Computed properties of W2Ni6SiGe3 (I4mm)

W2Ni6SiGe3 was derived from WRu3Si2 (P4/mmm) by replacing 75% of the Si by Ge in an ordered pattern, then replacing Ru by Ni.

We optimised the atoms and lattice with plane-wave r2SCAN in VASP, keeping the symmetry. For comparison we relaxed it with PBEsol (VASP) and the machine-learned potential MACE-MPA-0.

Computing times, on virtual CPUs of a shared Intel Xeon server
Method | k-points | One run
r2SCAN (VASP) | 8×8×8 | 3.6 min on 12 CPUs
PBEsol (VASP) | 8×8×8 | 1.8 min on 6 CPUs
MACE-MPA-0 | n/a | under 1 s on 1 CPU
One run is the wall time to compute the 12-atom cell from scratch, at fixed geometry with those k-points, plus any analysis of its bands, orbitals and charges, which differs between methods.

A machine-learned potential finds that this structure, once disturbed, distorts and gains at least 39 meV per atom. The properties listed below are for a state with no moment on Ni. The density of states is a broadened average over interpolated bands, and can be 20% or more from the value at the Fermi level itself.

The crystal is tetragonal (I4mm). Its primitive cell in POSCAR format:
W2Ni6SiGe3
1.0
-2.8228 2.8228 0
-2.8228 -2.8228 0
2.8228 0 9.2805
Ge Si Ni W
3 1 6 2
Direct
0.1678 0.1678 0.3355
0.6691 0.6691 0.3383
0.3327 0.3327 0.6655
0.8343 0.8343 0.6686
0.2567 0.7567 0.5133
0.7567 0.2567 0.5133
0.0912 0.5912 0.1824
0.5912 0.0912 0.1824
0.4016 0.9016 0.8033
0.9016 0.4016 0.8033
0.9983 0.9983 0.9967
0.4988 0.4988 0.9976

Method | Formation energy (eV/atom) | Volume per atom (Å³) | Density of states within 0.4 eV of E_F (states/eV per atom)
r2SCAN | −0.017 | 12.32 | 0.55
PBEsol | −0.127 | 12.27 | 0.61
MACE-MPA-0 | −0.094 | 12.43 | n/a

It has no band gap in r2SCAN, and the states at the Fermi level are mainly Ni d and W d.

At 0 K, MACE-MPA-0 finds a vibration that is very soft or unstable.